Relaxed structures: In2GaAlSb4

In In2GaAlSb4, one In atom in 8 (site 2 of 2) was replaced by Zn, Hg or Pb. All runs used one cell of 32 atoms, in which the atoms and the lattice relaxed.

In2GaAlSb4 (P3m1), relaxed in PBE (VASP):
{"group": "P3m1", "cell": {"a": 4.536, "c": 14.944}, "sites": [["Al", "1b", "1/3", "2/3", 0.0008], ["Ga", "1c", "2/3", "1/3", 0.7622], ["In", "1b", "1/3", "2/3", 0.511], ["In", "1c", "2/3", "1/3", 0.2492], ["Sb", "1b", "1/3", "2/3", 0.3196], ["Sb", "1b", "1/3", "2/3", 0.819], ["Sb", "1c", "2/3", "1/3", 0.0569], ["Sb", "1c", "2/3", "1/3", 0.5813]]}

Zn substituting for In (site 2 of 2) in In2GaAlSb4 (P3m1), 1 in 8, relaxed in PBE (VASP):
{"group": "P3m1", "cell": {"a": 8.997, "c": 14.919}, "sites": [["Al", "1a", 0, 0, 0.9999], ["Al", "3d", 0.5001, 0.0001, 0.0002], ["Ga", "1b", "1/3", "2/3", 0.761], ["Ga", "3d", 0.3326, 0.1663, 0.7585], ["In", "1b", "1/3", "2/3", 0.2501], ["In", "3d", 0.3265, 0.1632, 0.2497], ["In", "3d", 0.5031, 0.0061, 0.5127], ["Sb", "1a", 0, 0, 0.3316], ["Sb", "1a", 0, 0, 0.8189], ["Sb", "1b", "1/3", "2/3", 0.0576], ["Sb", "1b", "1/3", "2/3", 0.5806], ["Sb", "3d", 0.3148, 0.1574, 0.5784], ["Sb", "3d", 0.3328, 0.1664, 0.0576], ["Sb", "3d", 0.5005, 0.001, 0.8182], ["Sb", "3d", 0.5009, 0.0019, 0.3213], ["Zn", "1a", 0, 0, 0.5103]]}

Hg substituting for In (site 2 of 2) in In2GaAlSb4 (P3m1), 1 in 8, relaxed in PBE (VASP):
{"group": "P3m1", "cell": {"a": 9.033, "c": 15.007}, "sites": [["Al", "1a", 0, 0, 0.0001], ["Al", "3d", 0.0012, 0.5006, 0.0006], ["Ga", "1b", "1/3", "2/3", 0.7606], ["Ga", "3d", 0.3347, 0.1674, 0.7617], ["Hg", "1a", 0, 0, 0.5046], ["In", "1b", "1/3", "2/3", 0.251], ["In", "3d", 0.3322, 0.1661, 0.2475], ["In", "3d", 0.5021, 0.0042, 0.5119], ["Sb", "1a", 0, 0, 0.3198], ["Sb", "1a", 0, 0, 0.819], ["Sb", "1b", "1/3", "2/3", 0.0591], ["Sb", "1b", "1/3", "2/3", 0.5805], ["Sb", "3d", 0.001, 0.5005, 0.8197], ["Sb", "3d", 0.3267, 0.1634, 0.5828], ["Sb", "3d", 0.334, 0.167, 0.0565], ["Sb", "3d", 0.5008, 0.0017, 0.3211]]}

Pb substituting for In (site 2 of 2) in In2GaAlSb4 (P3m1), 1 in 8, relaxed in PBE (VASP):
{"group": "P3m1", "cell": {"a": 9.101, "c": 15.006}, "sites": [["Al", "1a", 0, 0, 0.0003], ["Al", "3d", 0.0011, 0.5006, 0.0006], ["Ga", "1b", "1/3", "2/3", 0.7634], ["Ga", "3d", 0.3352, 0.1676, 0.766], ["In", "1b", "1/3", "2/3", 0.2487], ["In", "3d", 0.0027, 0.5013, 0.5096], ["In", "3d", 0.3358, 0.1679, 0.247], ["Pb", "1a", 0, 0, 0.5124], ["Sb", "1a", 0, 0, 0.3118], ["Sb", "1a", 0, 0, 0.8183], ["Sb", "1b", "1/3", "2/3", 0.0571], ["Sb", "1b", "1/3", "2/3", 0.5821], ["Sb", "3d", 0, 0.5, 0.3185], ["Sb", "3d", 0.0017, 0.5008, 0.8198], ["Sb", "3d", 0.3338, 0.1669, 0.0552], ["Sb", "3d", 0.3464, 0.1732, 0.5854]]}
